Relaxed structures: SrCaBi6

The Ca and Sr atoms of SrCaBi6 were arranged in different patterns on the sites that they share. All patterns used one cell of 24 atoms with 6 of these sites, and the atoms and the lattice relaxed.

SrCaBi6 (Cmmm), P4/mmm order, relaxed in PBEsol (VASP):
{"group": "Cmmm", "cell": {"a": 6.955, "b": 6.972, "c": 10.013}, "sites": [["Bi", "2b", 0, 0.5, 0], ["Bi", "2c", 0, 0.5, 0.5], ["Bi", "8m", 0.25, 0.25, 0.2551], ["Ca", "2d", 0, 0, 0.5], ["Sr", "2a", 0, 0, 0]]}
